Relaxed structures: Zn4S3Se

One point defect at a time was put into Zn4S3Se: S vacancy (site 2 of 3); Zn vacancy (site 2 of 4). The perfect cell has 32 atoms. Its lattice was held, and the atoms relaxed.

A neutral S vacancy (site 2 of 3) in Zn4S3Se (P3m1), 32-atom cell, relaxed in PBEsol:
31
Lattice="7.6648 0 0 -3.8324 6.6379 0 0 0 12.5611" pbc="T T T"
S 1.895 3.317 2.3
S 5.739 3.312 2.261
S -0.011 6.618 2.3
S 3.821 6.63 2.26
Zn 3.823 2.205 3.036
Zn -0.028 2.179 3.092
Zn -1.957 5.522 3.092
Zn 1.92 5.532 3.078
Se 3.812 2.199 5.467
Se 1.894 5.517 5.529
Se -0.073 2.006 5.579
Se -2.13 5.569 5.579
Zn 1.825 3.254 6.298
Zn -0.1 6.588 6.298
Zn -1.902 3.326 6.368
Zn 3.635 6.522 7.025
S 1.905 3.373 8.638
S 0.043 6.598 8.638
S 5.702 3.29 8.685
Zn 5.983 0.909 9.22
Zn 3.78 4.724 9.22
Zn -0.063 4.387 9.433
Zn 2.38 1.372 9.582
S 5.807 1.095 11.632
S 3.853 4.479 11.632
S 1.972 1.137 11.799
S 0.016 4.433 11.758
Zn 0.005 0.001 12.502
Zn 3.911 0 12.525
Zn -1.916 3.318 12.458
Zn 1.957 3.384 12.525

A neutral Zn vacancy (site 2 of 4) in Zn4S3Se (P3m1), 32-atom cell, relaxed in PBEsol:
{"group": "P3m1", "cell": {"a": 7.665, "c": 12.561}, "sites": [["S", "1b", "1/3", "2/3", 0.1849], ["S", "1b", "1/3", "2/3", 0.6925], ["S", "1c", "2/3", "1/3", 0.9379], ["S", "3d", 0.1664, 0.3327, 0.9395], ["S", "3d", 0.3266, 0.1633, 0.1853], ["S", "3d", 0.3323, 0.1662, 0.6925], ["Se", "1a", 0, 0, 0.4194], ["Se", "3d", 0.5011, 0.0022, 0.4349], ["Zn", "1b", "1/3", "2/3", 0.5079], ["Zn", "1b", "1/3", "2/3", 0], ["Zn", "1c", "2/3", "1/3", 0.7529], ["Zn", "3d", 0.1667, 0.3335, 0.7549], ["Zn", "3d", 0.3201, 0.16, 0.5084], ["Zn", "3d", 0.3344, 0.1672, 0.0035], ["Zn", "3d", 0.5044, 0.0088, 0.2352]]}
